CrAl2N3 (Pmmn)

CrAl2N3 was modelled from TiAl2N3 (Pmmn; itself made from AlN by substitution) by replacing Ti by Cr.

PBEsol: plane-wave DFT (VASP), gave the structure
MACE-MPA-0: machine-learned potential, relaxed for itself
r2SCAN: meta-GGA DFT (VASP), at the PBEsol geometry
revPBE: plane-wave DFT (GPAW), at the PBEsol geometry

Computing times, on virtual CPUs of a shared server
Method | k-points | One run
PBEsol (VASP) | 10×7×3 | 3.3 min on 2 CPUs
r2SCAN (VASP) | 10×7×3 | 6.7 min on 4 CPUs
MACE-MPA-0 | n/a | under 1 s on 1 CPU
One run is the wall time to compute the 12-atom cell from scratch, at fixed geometry with those k-points, plus any analysis of its bands, orbitals and charges, which differs between methods.

A machine-learned potential finds that this structure, once disturbed, distorts and gains at least 7 meV per atom. The density of states is a broadened average over interpolated bands, and can be 20% or more from the value at the Fermi level itself. The orbitals' densities at the program's own Fermi level add up to more than the PBEsol density of states. Two such values in three are over 10% too low, and some by half. Bulk CrAl2N3 was computed with parallel spins. At its relaxed geometry under PBEsol, the lower of two antiparallel starts ends about 340 meV per magnetic atom lower, so the moment, gap and stability given are not the ground state's.

The crystal is orthorhombic (Pmmn). Its primitive cell in extended XYZ format, in Å:
12
Lattice="2.8628 0 0 0 4.06 0 0 0 8.6509" pbc="T T T"
N 0 0 6.517
N 0 0 0.709
N 1.431 2.03 2.134
N 0 0 3.54
N 1.431 2.03 5.111
N 1.431 2.03 7.942
Al 0 2.03 0.724
Al 0 2.03 6.517
Al 1.431 0 7.927
Al 1.431 0 2.134
Cr 0 2.03 3.654
Cr 1.431 0 4.997

At 0 K, MACE-MPA-0 finds no imaginary vibration in a supercell of 48 atoms.

Band gap (eV): PBEsol gives 0.00, r2SCAN gives 0.18, revPBE gives 0.00
Formation energy (eV/atom): PBEsol gives −1.075, MACE-MPA-0 gives −0.920
Spin moment per atom (μB): PBEsol gives 0.40, r2SCAN gives 0.50, revPBE gives 0.43
Volume per atom (Å³): PBEsol gives 8.38, MACE-MPA-0 gives 8.51
Bulk modulus (GPa): MACE-MPA-0 gives 173
Density of states within 0.4 eV of E_F (states/eV per atom): PBEsol gives 0.34, revPBE gives 0.27

It has no band gap in PBEsol, and the states at the Fermi level are mainly Cr d.